Crystal record: Cd3ZnTe2Se2 (Pm)

Cd3ZnTe2Se2 was derived from Cd3ZnS2Se2 (Pm; itself made from CdS by substitution) by replacing S by Te.

The geometry is from PBEsol (GPAW, 550 eV cutoff) under symmetry constraints. Single-point runs followed with the hybrid HSE06@PBE (GPAW) and mBJ (VASP). Values from the machine-learned potential PET-OMAD-S+D3(BJ) follow a separate relaxation.

Computing times, on virtual CPUs of a shared server
Method | k-points | One run
PBEsol (GPAW) | 4×7×4 | 3.2 min on 2 CPUs
mBJ (VASP) | 4×7×4 | not given
HSE06@PBE (GPAW) | 2×4×2 | 2.9 min on 2 CPUs
PET-OMAD-S+D3(BJ) | n/a | under 1 s on 1 CPU
One run is the wall time to compute the 8-atom cell from scratch, at fixed geometry with those k-points, plus any analysis of its bands, orbitals and charges, which differs between methods.

Spin-orbit coupling is left out of the properties listed below, though the crystal holds Te.

The crystal is monoclinic (Pm). Its primitive cell in extended XYZ format, in Å:
8
Lattice="7.1208 0 0.0042 0 4.3509 0 0.0045 0 7.5739" pbc="T T T"
Te 0.829 2.175 1.368
Te 0.869 0 4.929
Zn 7.015 0 2.517
Se 4.4 2.175 6.332
Se 4.565 0 2.518
Cd 3.638 2.175 1.3
Cd 7.027 2.175 6.334
Cd 3.663 0 5.016

Zn has 1 Se at 2.45 and 3 Te at 2.60 to 2.63 Å.

Property | Method and value
Band gap (eV) | PBEsol gives 0.38, HSE06@PBE gives 1.21, mBJ gives 1.66
Formation energy (eV/atom) | PBEsol gives −0.471, PET-OMAD-S+D3(BJ) gives −0.380
Volume per atom (Å³) | PBEsol gives 29.33, PET-OMAD-S+D3(BJ) gives 28.52
Bulk modulus (GPa) | PET-OMAD-S+D3(BJ) gives 52
Harmonic-mean electron mass (m_e) | PBEsol gives 0.060, mBJ gives 0.177
Harmonic-mean hole mass (m_e) | PBEsol gives 0.15, mBJ gives 0.39

In PBEsol the gap is direct; the valence edge is mainly Te p; the conduction edge is mainly Cd s and Se s.

At 0 K, PBEsol finds no imaginary vibration at the zone centre.